Relaxed structures: Ba3TiO5

In Ba3TiO5, a fraction x of the Ti atoms was replaced by Hf. Every composition used one cell of 18 atoms with 2 of these sites, and the atoms and the lattice relaxed.

Ba3HfO5 (I4/mcm), unstable to distortion according to a learned potential, relaxed in PBE (VASP):
{"group": "I4/mcm", "cell": {"a": 7.472, "c": 12.493}, "sites": [["Ba", "4a", 0, 0, 0.25], ["Ba", "8h", 0.1847, 0.3153, 0], ["Hf", "4b", 0, 0.5, 0.25], ["O", "4c", 0, 0, 0], ["O", "16l", 0.1462, 0.3538, 0.3453]]}
